Relaxed structures: SrZrGe2O7

In SrZrGe2O7, one Ge atom in 6 was replaced by Al, Ga or Sb. All runs used one cell of 33 atoms, in which the atoms and the lattice relaxed.

SrZrGe2O7 (C2), relaxed in r2SCAN+D3(BJ):
{"group": "C2", "cell": {"a": 7.197, "b": 8.84, "c": 4.848, "beta": 99.92}, "sites": [["Ge", "4c", 0.2174, 0.2738, 0.4291], ["O", "2b", 0, 0.197, 0.5], ["O", "4c", 0.1227, 0.7808, 0.2622], ["O", "4c", 0.1788, 0.4407, 0.2347], ["O", "4c", 0.2169, 0.6299, 0.7814], ["Sr", "2a", 0, 0.0029, 0], ["Zr", "2a", 0, 0.596, 0]]}

Al substituting for Ge in SrZrGe2O7 (C2), 1 in 6, spin-polarized, relaxed in HSE06:
33
Lattice="4.4478 4.5088 -4.8211 4.4471 -4.4714 -4.7871 -6.3124 0.0178 -4.7734" pbc="T T T"
Sr 2.561 0.027 -14.281
O 1.043 -1.941 -10.88
O 4.222 -0.476 -10.733
O -0.139 1.26 -10.583
Sr 1.766 0.001 -9.613
Zr 5.282 0.904 -9.594
Zr -1.819 0.813 -9.511
O -0.063 -3.262 -8.564
O 3.563 1.233 -8.641
O 6.403 -0.482 -8.488
O -0.797 -0.517 -8.381
O 2.325 -1.944 -8.272
O -1.216 2.498 -8.298
Al 2.842 2.501 -7.712
Ge 6.487 -1.983 -7.591
Ge -0.66 -2.025 -7.501
O 4.872 -2.684 -7.311
O -2.29 -2.675 -7.129
O 1.315 1.868 -7.149
Ge -3.902 -1.993 -6.785
Ge 3.272 -2.036 -6.826
Ge -0.295 2.48 -6.826
O 3.801 2.471 -6.142
O 0.259 -1.962 -6.049
O 3.483 -0.565 -5.899
O -3.82 -0.49 -5.913
O 2.659 -3.281 -5.768
O -0.978 1.248 -5.788
Zr -2.713 0.885 -4.769
Sr 0.795 0.011 -4.736
O 2.691 1.281 -3.91
O -1.682 -0.485 -3.723
O 1.479 -1.96 -3.462

Al substituting for Ge in SrZrGe2O7 (C2), 1 in 6, spin-polarized, relaxed in PBEsol:
33
Lattice="4.4425 4.4725 -4.7914 4.4436 -4.4537 -4.7732 -6.3271 0.0106 -4.7711" pbc="T T T"
O 1.065 -1.919 -10.81
O 4.199 -0.508 -10.678
O -0.129 1.195 -10.569
Zr 5.269 0.854 -9.566
Sr -1.878 4.45 -9.567
Sr 1.717 0.035 -9.517
O 3.566 1.23 -8.587
O -0.067 -3.286 -8.542
O -0.803 -0.504 -8.422
O 6.381 -0.497 -8.449
O 2.314 -1.942 -8.271
O -1.262 2.496 -8.291
Al 2.883 2.487 -7.567
Ge -0.68 -2.002 -7.517
Ge 6.491 -1.981 -7.515
O 4.867 -2.702 -7.205
O 1.287 1.808 -7.187
O -2.297 -2.691 -7.122
Ge -3.92 -1.996 -6.797
Ge 3.246 -2.021 -6.805
Ge -0.32 2.443 -6.824
O 3.835 2.445 -6.071
O 0.25 -1.956 -6.045
O -3.844 -0.492 -5.898
O 3.383 -0.533 -5.89
O 2.626 -3.293 -5.769
O -0.994 1.185 -5.795
Zr -2.718 0.846 -4.751
Zr 4.441 0.849 -4.787
Sr 0.794 0.009 -4.726
O 2.675 1.21 -3.807
O -1.658 -0.472 -3.673
O 1.503 -1.953 -3.506

Al substituting for Ge in SrZrGe2O7 (C2), 1 in 6, spin-polarized, relaxed in r2SCAN:
33
Lattice="4.4412 4.4844 -4.794 4.4452 -4.4672 -4.7745 -6.3435 0.0133 -4.788" pbc="T T T"
Sr 2.533 0.016 -14.299
O 1.01 -1.939 -10.848
O 4.175 -0.493 -10.703
O -0.179 1.221 -10.608
Sr 1.73 0.012 -9.591
Zr 5.257 0.875 -9.563
Zr -1.861 0.806 -9.519
O 3.55 1.196 -8.573
O -0.079 -3.288 -8.535
O 6.397 -0.499 -8.459
O -0.803 -0.528 -8.393
O 2.315 -1.942 -8.273
O -1.224 2.49 -8.31
Al 2.844 2.476 -7.641
Ge -0.685 -2.03 -7.498
Ge 6.48 -1.987 -7.539
O 4.861 -2.701 -7.265
O -2.321 -2.685 -7.142
O 1.296 1.842 -7.108
Ge -3.936 -1.987 -6.817
Ge 3.251 -2.037 -6.82
Ge -0.326 2.467 -6.825
O 3.801 2.443 -6.097
O 0.224 -1.959 -6.038
O 3.436 -0.571 -5.878
O -3.858 -0.495 -5.922
O 2.629 -3.294 -5.78
O -1.013 1.217 -5.811
Sr 0.802 0.028 -4.766
Zr -2.731 0.861 -4.761
O 2.692 1.258 -3.855
O -1.685 -0.497 -3.708
O 1.481 -1.939 -3.483

Al substituting for Ge in SrZrGe2O7 (C2), 1 in 6, spin-polarized, relaxed in r2SCAN+D3(BJ):
33
Lattice="4.4266 4.4589 -4.7754 4.4318 -4.4457 -4.7584 -6.3406 0.0127 -4.7865" pbc="T T T"
Sr 2.513 0.026 -14.273
O 0.99 -1.924 -10.811
O 4.143 -0.492 -10.67
O -0.2 1.203 -10.6
Sr 1.711 0.025 -9.566
Zr -1.873 0.796 -9.5
Zr 5.235 0.863 -9.531
O -0.085 -3.287 -8.502
O 3.538 1.174 -8.527
O -0.804 -0.528 -8.38
O 6.382 -0.5 -8.432
O 2.301 -1.928 -8.26
O -1.231 2.483 -8.304
Al 2.832 2.46 -7.608
Ge -0.69 -2.022 -7.476
Ge 6.461 -1.979 -7.504
O 4.844 -2.692 -7.235
O -2.328 -2.675 -7.128
O 1.281 1.825 -7.086
Ge -3.943 -1.976 -6.818
Ge 3.231 -2.028 -6.806
Ge -0.341 2.454 -6.818
O 3.788 2.434 -6.069
O 0.213 -1.946 -6.016
O 3.409 -0.57 -5.855
O -3.868 -0.49 -5.916
O 2.61 -3.293 -5.779
O -1.028 1.198 -5.816
Sr 0.798 0.041 -4.763
Zr -2.734 0.851 -4.754
O 2.686 1.241 -3.825
O -1.679 -0.496 -3.702
O 1.48 -1.922 -3.487

Ga substituting for Ge in SrZrGe2O7 (C2), 1 in 6, spin-polarized, relaxed in HSE06:
33
Lattice="4.4653 4.5309 -4.8394 4.4602 -4.4679 -4.7857 -6.3324 0.0254 -4.7803" pbc="T T T"
Sr 2.56 0.07 -14.256
O 1.024 -1.908 -10.899
O 4.288 -0.465 -10.775
O -0.138 1.288 -10.604
Sr 1.762 0.027 -9.615
Zr 5.327 0.924 -9.633
Zr -1.818 0.829 -9.521
O 3.613 1.182 -8.663
O -0.074 -3.228 -8.57
O 6.457 -0.456 -8.518
O -0.802 -0.492 -8.375
O 2.314 -1.916 -8.276
O -1.221 2.519 -8.309
Ga 2.853 2.525 -7.724
Ge 6.509 -1.958 -7.618
Ge -0.67 -2 -7.495
O 4.884 -2.648 -7.374
O 1.284 1.773 -7.156
O -2.302 -2.653 -7.125
Ge -3.926 -1.981 -6.79
Ge 3.291 -2.018 -6.848
Ge -0.296 2.477 -6.843
O 3.852 2.497 -6.092
O 0.248 -1.957 -6.041
O 3.517 -0.556 -5.909
O -3.847 -0.476 -5.917
O 2.69 -3.267 -5.786
O -1.004 1.275 -5.792
Zr -2.747 0.92 -4.792
Sr 0.787 0.033 -4.748
O 2.703 1.291 -3.925
O -1.695 -0.43 -3.75
O 1.487 -1.957 -3.47

Ga substituting for Ge in SrZrGe2O7 (C2), 1 in 6, spin-polarized, relaxed in PBEsol:
33
Lattice="4.4499 4.4987 -4.8063 4.4477 -4.4558 -4.7688 -6.3441 0.0186 -4.7845" pbc="T T T"
Sr 2.526 0.039 -14.278
O 1.027 -1.899 -10.836
O 4.253 -0.497 -10.73
O -0.121 1.215 -10.587
Zr -1.874 0.873 -9.564
Zr 5.279 0.872 -9.602
Sr 1.707 0.042 -9.523
O -0.092 -3.251 -8.552
O 3.591 1.161 -8.612
O 6.425 -0.461 -8.474
O -0.802 -0.473 -8.412
O 2.284 -1.925 -8.266
O -1.252 2.511 -8.306
Ga 2.894 2.499 -7.579
Ge -0.694 -1.976 -7.513
Ge 6.494 -1.952 -7.544
O 4.862 -2.668 -7.29
O -2.325 -2.66 -7.156
O 1.269 1.7 -7.143
Ge -3.954 -1.983 -6.799
Ge 3.255 -2.002 -6.823
Ge -0.313 2.439 -6.842
O 0.231 -1.949 -6.04
O 3.916 2.49 -6.043
O -3.876 -0.475 -5.913
O 3.423 -0.523 -5.892
O 2.648 -3.266 -5.767
O -1.024 1.221 -5.792
Sr 0.787 0.036 -4.752
Zr -2.757 0.875 -4.774
O 2.682 1.244 -3.845
O -1.697 -0.446 -3.716
O 1.462 -1.949 -3.489

Ga substituting for Ge in SrZrGe2O7 (C2), 1 in 6, spin-polarized, relaxed in r2SCAN:
33
Lattice="4.4559 4.5083 -4.8107 4.4541 -4.462 -4.7696 -6.3641 0.0208 -4.7975" pbc="T T T"
Sr 2.527 0.065 -14.271
O 0.981 -1.905 -10.865
O 4.238 -0.481 -10.743
O -0.18 1.251 -10.624
Sr 1.725 0.041 -9.592
Zr 5.295 0.896 -9.599
Zr -1.861 0.82 -9.526
O 3.596 1.143 -8.593
O -0.095 -3.251 -8.537
O 6.448 -0.467 -8.483
O -0.812 -0.502 -8.383
O 2.296 -1.913 -8.273
O -1.234 2.512 -8.321
Ga 2.853 2.499 -7.656
Ge 6.496 -1.957 -7.564
Ge -0.699 -2.003 -7.487
O 4.868 -2.66 -7.332
O -2.338 -2.659 -7.135
O 1.263 1.742 -7.119
Ge -3.964 -1.974 -6.82
Ge 3.265 -2.015 -6.84
Ge -0.325 2.463 -6.846
O 3.852 2.477 -6.052
O 0.211 -1.953 -6.027
O 3.469 -0.56 -5.884
O -3.893 -0.477 -5.929
O 2.659 -3.276 -5.793
O -1.042 1.245 -5.815
Sr 0.789 0.049 -4.772
Zr -2.768 0.898 -4.786
O 2.701 1.275 -3.876
O -1.704 -0.447 -3.74
O 1.479 -1.936 -3.482

Ga substituting for Ge in SrZrGe2O7 (C2), 1 in 6, spin-polarized, relaxed in r2SCAN+D3(BJ):
33
Lattice="4.4414 4.4825 -4.7941 4.4383 -4.4377 -4.7555 -6.3593 0.0184 -4.7978" pbc="T T T"
Sr 2.506 0.076 -14.252
O 0.958 -1.89 -10.831
O 4.202 -0.479 -10.713
O -0.205 1.233 -10.622
Sr 1.712 0.057 -9.578
Zr 5.274 0.885 -9.57
Zr -1.874 0.808 -9.509
O -0.101 -3.252 -8.504
O 6.435 -0.467 -8.461
O 3.588 1.117 -8.545
O -0.815 -0.504 -8.371
O 2.279 -1.895 -8.264
O -1.242 2.504 -8.318
Ga 2.845 2.484 -7.625
Ge -0.705 -1.997 -7.467
Ge 6.475 -1.946 -7.53
O 4.848 -2.645 -7.305
O -2.345 -2.65 -7.121
O 1.25 1.73 -7.106
Ge -3.971 -1.963 -6.823
Ge 3.241 -2.003 -6.83
Ge -0.338 2.451 -6.842
O 0.197 -1.941 -6.005
O 3.837 2.466 -6.024
O 3.436 -0.558 -5.862
O -3.903 -0.473 -5.925
O 2.637 -3.274 -5.799
O -1.054 1.226 -5.824
Sr 0.785 0.06 -4.77
Zr -2.769 0.888 -4.781
O 2.694 1.254 -3.843
O -1.694 -0.447 -3.74
O 1.48 -1.919 -3.49

Sb substituting for Ge in SrZrGe2O7 (C2), 1 in 6, spin-polarized, relaxed in HSE06:
33
Lattice="4.5316 4.619 -4.9282 4.437 -4.3328 -4.7511 -6.3728 0.028 -4.8163" pbc="T T T"
Sr 2.528 0.295 -14.26
O 0.979 -1.718 -10.949
O 4.325 -0.304 -10.798
O -0.01 1.347 -10.678
Zr -1.821 0.995 -9.666
Zr 5.357 1.15 -9.712
Sr 1.746 0.176 -9.544
O 3.596 1.468 -8.67
O -0.098 -3.092 -8.596
O 6.41 -0.265 -8.554
O -0.812 -0.359 -8.451
O -1.214 2.619 -8.376
O 2.283 -1.8 -8.288
Ge 6.496 -1.764 -7.642
Ge -0.723 -1.85 -7.54
Sb 2.861 2.842 -7.533
O 4.88 -2.49 -7.397
O 1.222 1.69 -7.274
O -2.345 -2.544 -7.229
Ge 3.271 -1.913 -6.87
Ge -0.333 2.513 -6.902
Ge -3.999 -1.979 -6.802
O 0.187 -1.882 -6.066
O 4.121 2.628 -6.094
O -3.882 -0.458 -5.954
O 3.489 -0.432 -5.96
O -1.018 1.327 -5.851
O 2.65 -3.181 -5.818
Zr -2.818 0.986 -4.935
Sr 0.836 0.108 -4.799
O -1.596 -0.364 -3.966
O 2.746 1.338 -3.931
O 1.5 -1.919 -3.486

Sb substituting for Ge in SrZrGe2O7 (C2), 1 in 6, spin-polarized, relaxed in PBEsol:
33
Lattice="4.516 4.6025 -4.921 4.415 -4.3034 -4.7373 -6.3802 0.0265 -4.8376" pbc="T T T"
Sr 2.484 0.328 -14.255
O 0.948 -1.686 -10.932
O 4.273 -0.289 -10.779
O -0.048 1.311 -10.705
Zr -1.846 0.982 -9.681
Zr 5.323 1.15 -9.702
Sr 1.726 0.208 -9.549
O -0.123 -3.091 -8.569
O 3.582 1.453 -8.648
O -0.816 -0.338 -8.463
O 6.402 -0.233 -8.545
O -1.246 2.623 -8.403
O 2.235 -1.767 -8.303
Ge 6.474 -1.732 -7.615
Ge -0.738 -1.823 -7.523
Sb 2.845 2.852 -7.508
O 4.85 -2.487 -7.407
O 1.2 1.659 -7.278
O -2.365 -2.541 -7.215
Ge 3.23 -1.902 -6.88
Ge -0.365 2.498 -6.921
Ge -4.04 -1.964 -6.821
O 4.147 2.643 -6.08
O 0.188 -1.851 -6.047
O -3.935 -0.442 -5.953
O 3.447 -0.424 -5.942
O -1.043 1.288 -5.875
O 2.625 -3.205 -5.843
Zr -2.841 0.979 -4.946
Sr 0.826 0.133 -4.8
O -1.597 -0.347 -3.976
O 2.74 1.325 -3.921
O 1.494 -1.887 -3.509

Sb substituting for Ge in SrZrGe2O7 (C2), 1 in 6, spin-polarized, relaxed in r2SCAN:
33
Lattice="4.5274 4.6034 -4.9057 4.4263 -4.3173 -4.7348 -6.4089 0.0199 -4.8404" pbc="T T T"
Sr 2.488 0.313 -14.264
O 0.921 -1.711 -10.929
O 4.273 -0.314 -10.767
O -0.062 1.316 -10.698
Zr -1.862 0.974 -9.672
Zr 5.332 1.14 -9.68
Sr 1.737 0.197 -9.564
O -0.124 -3.106 -8.555
O 3.585 1.459 -8.623
O -0.845 -0.37 -8.454
O 6.404 -0.264 -8.525
O -1.245 2.617 -8.391
O 2.26 -1.782 -8.295
Ge 6.482 -1.756 -7.601
Ge -0.755 -1.847 -7.52
Sb 2.829 2.841 -7.492
O 4.86 -2.492 -7.377
O 1.188 1.658 -7.272
O -2.378 -2.552 -7.206
Ge 3.242 -1.905 -6.873
Ge -0.369 2.497 -6.914
Ge -4.046 -1.976 -6.825
O 0.163 -1.868 -6.051
O 4.126 2.632 -6.078
O -3.945 -0.461 -5.96
O 3.453 -0.43 -5.945
O -1.057 1.295 -5.88
O 2.622 -3.189 -5.836
Zr -2.849 0.972 -4.94
Sr 0.831 0.126 -4.808
O -1.605 -0.372 -3.971
O 2.748 1.325 -3.899
O 1.515 -1.901 -3.499

Sb substituting for Ge in SrZrGe2O7 (C2), 1 in 6, spin-polarized, relaxed in r2SCAN+D3(BJ):
33
Lattice="4.5113 4.5759 -4.885 4.408 -4.2924 -4.718 -6.4066 0.0159 -4.8424" pbc="T T T"
Sr 2.46 0.324 -14.238
O 0.893 -1.701 -10.894
O 4.233 -0.317 -10.73
O -0.087 1.291 -10.688
Zr -1.876 0.96 -9.656
Sr 1.727 0.209 -9.556
Zr 5.303 1.128 -9.646
O 3.569 1.445 -8.58
O -0.133 -3.107 -8.516
O 6.383 -0.262 -8.495
O -0.857 -0.375 -8.441
O -1.26 2.607 -8.383
O 2.241 -1.765 -8.284
Ge 6.457 -1.747 -7.565
Ge -0.765 -1.84 -7.496
Sb 2.809 2.829 -7.456
O 4.836 -2.483 -7.348
O 1.17 1.64 -7.264
O -2.386 -2.544 -7.182
Ge 3.215 -1.894 -6.86
Ge -0.385 2.478 -6.908
Ge -4.058 -1.967 -6.824
O 4.118 2.626 -6.057
O 0.153 -1.852 -6.03
O -3.962 -0.458 -5.952
O 3.424 -0.426 -5.926
O -1.072 1.269 -5.885
O 2.599 -3.186 -5.836
Zr -2.853 0.959 -4.932
Sr 0.824 0.135 -4.8
O -1.605 -0.375 -3.963
O 2.74 1.308 -3.874
O 1.516 -1.883 -3.501
